Relaxed structures: MgSe

In MgSe, one Mg atom in 24 was replaced by Sb or Bi. All runs used one cell of 48 atoms, in which the atoms and the lattice relaxed.

Sb substituting for Mg in MgSe (P63mc), 1 in 24, spin-polarized, relaxed in HSE06:
{"group": "R3", "cell": {"a": 14.714, "c": 20.59}, "sites": [["Mg", "3a", 0, 0, 0.1671], ["Mg", "3a", 0, 0, 0.8336], ["Mg", "9b", 0, 0.3325, 0.3327], ["Mg", "9b", 0.0001, 0.4992, 0.4997], ["Mg", "9b", 0.0005, 0.8357, 0.3307], ["Mg", "9b", 0.0059, 0.502, 0.8297], ["Mg", "9b", 0.1642, 0.6667, 0.3368], ["Mg", "9b", 0.1664, 0.1659, 0.9998], ["Mg", "9b", 0.1683, 0.3394, 0.4988], ["Sb", "3a", 0, 0, 0.5257], ["Se", "3a", 0, 0, 0.0404], ["Se", "3a", 0, 0, 0.3664], ["Se", "3a", 0, 0, 0.7075], ["Se", "9b", 0.0013, 0.3339, 0.2066], ["Se", "9b", 0.0017, 0.5004, 0.0406], ["Se", "9b", 0.002, 0.8359, 0.8736], ["Se", "9b", 0.1467, 0.667, 0.2115], ["Se", "9b", 0.1656, 0.3345, 0.7074], ["Se", "9b", 0.1662, 0.8324, 0.038], ["Se", "9b", 0.1673, 0.1656, 0.2047]]}

Sb substituting for Mg in MgSe (P63mc), 1 in 24, spin-polarized, relaxed in PBEsol:
{"group": "R3", "cell": {"a": 14.676, "c": 20.485}, "sites": [["Mg", "3a", 0, 0, 0.167], ["Mg", "3a", 0, 0, 0.8339], ["Mg", "9b", 0, 0.4994, 0.5], ["Mg", "9b", 0.0001, 0.8314, 0.6696], ["Mg", "9b", 0.0006, 0.3338, 0.9994], ["Mg", "9b", 0.0007, 0.8363, 0.3315], ["Mg", "9b", 0.0063, 0.5019, 0.8296], ["Mg", "9b", 0.1667, 0.1659, 0.9999], ["Mg", "9b", 0.1682, 0.3398, 0.4983], ["Sb", "3a", 0, 0, 0.5269], ["Se", "3a", 0, 0, 0.0402], ["Se", "3a", 0, 0, 0.3705], ["Se", "3a", 0, 0, 0.7076], ["Se", "9b", 0.0011, 0.3338, 0.2064], ["Se", "9b", 0.0014, 0.5001, 0.0399], ["Se", "9b", 0.0019, 0.8356, 0.8736], ["Se", "9b", 0.146, 0.6669, 0.2107], ["Se", "9b", 0.1656, 0.3342, 0.7074], ["Se", "9b", 0.1662, 0.8323, 0.0377], ["Se", "9b", 0.1669, 0.1654, 0.2052]]}

Sb substituting for Mg in MgSe (P63mc), 1 in 24, spin-polarized, relaxed in r2SCAN:
{"group": "R3", "cell": {"a": 14.692, "c": 20.597}, "sites": [["Mg", "3a", 0, 0, 0.167], ["Mg", "3a", 0, 0, 0.5001], ["Mg", "9b", 0, 0.3326, 0.666], ["Mg", "9b", 0, 0.831, 0.0034], ["Mg", "9b", 0.0001, 0.4992, 0.833], ["Mg", "9b", 0.0005, 0.8357, 0.664], ["Mg", "9b", 0.0061, 0.5021, 0.163], ["Mg", "9b", 0.1665, 0.1659, 0.333], ["Mg", "9b", 0.1683, 0.3396, 0.8319], ["Sb", "3a", 0, 0, 0.8589], ["Se", "3a", 0, 0, 0.0412], ["Se", "3a", 0, 0, 0.3736], ["Se", "3a", 0, 0, 0.6997], ["Se", "9b", 0.0014, 0.334, 0.54], ["Se", "9b", 0.0016, 0.5003, 0.374], ["Se", "9b", 0.0021, 0.8359, 0.2071], ["Se", "9b", 0.1458, 0.667, 0.5449], ["Se", "9b", 0.1656, 0.3345, 0.0409], ["Se", "9b", 0.1662, 0.8324, 0.3715], ["Se", "9b", 0.1672, 0.1655, 0.5382]]}

Bi substituting for Mg in MgSe (P63mc), 1 in 24, spin-polarized, relaxed in HSE06:
{"group": "R3", "cell": {"a": 14.726, "c": 20.601}, "sites": [["Bi", "3a", 0, 0, 0.5251], ["Mg", "3a", 0, 0, 0.1672], ["Mg", "3a", 0, 0, 0.8336], ["Mg", "9b", 0, 0.8305, 0.6703], ["Mg", "9b", 0, 0.3325, 0.3327], ["Mg", "9b", 0.0002, 0.499, 0.4997], ["Mg", "9b", 0.0005, 0.8353, 0.3304], ["Mg", "9b", 0.0067, 0.5025, 0.8296], ["Mg", "9b", 0.1663, 0.1658, 0.9998], ["Mg", "9b", 0.1689, 0.3403, 0.4989], ["Se", "3a", 0, 0, 0.0405], ["Se", "3a", 0, 0, 0.3651], ["Se", "3a", 0, 0, 0.7075], ["Se", "9b", 0.0016, 0.3342, 0.2066], ["Se", "9b", 0.0018, 0.5003, 0.0408], ["Se", "9b", 0.0026, 0.8364, 0.8737], ["Se", "9b", 0.1435, 0.6671, 0.212], ["Se", "9b", 0.1656, 0.3346, 0.7075], ["Se", "9b", 0.1662, 0.8324, 0.038], ["Se", "9b", 0.1674, 0.1652, 0.2046]]}

Bi substituting for Mg in MgSe (P63mc), 1 in 24, spin-polarized, relaxed in PBEsol:
{"group": "R3", "cell": {"a": 14.688, "c": 20.503}, "sites": [["Bi", "3a", 0, 0, 0.8593], ["Mg", "3a", 0, 0, 0.1674], ["Mg", "3a", 0, 0, 0.5004], ["Mg", "9b", 0, 0.3328, 0.666], ["Mg", "9b", 0.0001, 0.8312, 0.0032], ["Mg", "9b", 0.0002, 0.4992, 0.8333], ["Mg", "9b", 0.0007, 0.8358, 0.6643], ["Mg", "9b", 0.0069, 0.5023, 0.1627], ["Mg", "9b", 0.1666, 0.1658, 0.3333], ["Mg", "9b", 0.1687, 0.3406, 0.8318], ["Se", "3a", 0, 0, 0.041], ["Se", "3a", 0, 0, 0.3736], ["Se", "3a", 0, 0, 0.7019], ["Se", "9b", 0.0015, 0.334, 0.5398], ["Se", "9b", 0.0015, 0.5001, 0.3735], ["Se", "9b", 0.0024, 0.8361, 0.2071], ["Se", "9b", 0.1429, 0.667, 0.5447], ["Se", "9b", 0.1655, 0.3343, 0.0408], ["Se", "9b", 0.1662, 0.8324, 0.3709], ["Se", "9b", 0.167, 0.165, 0.5383]]}

Bi substituting for Mg in MgSe (P63mc), 1 in 24, spin-polarized, relaxed in r2SCAN:
{"group": "R3", "cell": {"a": 14.704, "c": 20.605}, "sites": [["Bi", "3a", 0, 0, 0.8584], ["Mg", "3a", 0, 0, 0.167], ["Mg", "3a", 0, 0, 0.5003], ["Mg", "9b", 0.0001, 0.8306, 0.0036], ["Mg", "9b", 0.0001, 0.3325, 0.666], ["Mg", "9b", 0.0002, 0.4989, 0.833], ["Mg", "9b", 0.0005, 0.8352, 0.6637], ["Mg", "9b", 0.0068, 0.5026, 0.1628], ["Mg", "9b", 0.1664, 0.1658, 0.3331], ["Mg", "9b", 0.1689, 0.3404, 0.8321], ["Se", "3a", 0, 0, 0.0412], ["Se", "3a", 0, 0, 0.3738], ["Se", "3a", 0, 0, 0.6981], ["Se", "9b", 0.0017, 0.5003, 0.3741], ["Se", "9b", 0.0018, 0.3343, 0.54], ["Se", "9b", 0.0026, 0.8365, 0.2072], ["Se", "9b", 0.1428, 0.6671, 0.5454], ["Se", "9b", 0.1655, 0.3346, 0.0409], ["Se", "9b", 0.1661, 0.8324, 0.3713], ["Se", "9b", 0.1674, 0.1651, 0.538]]}
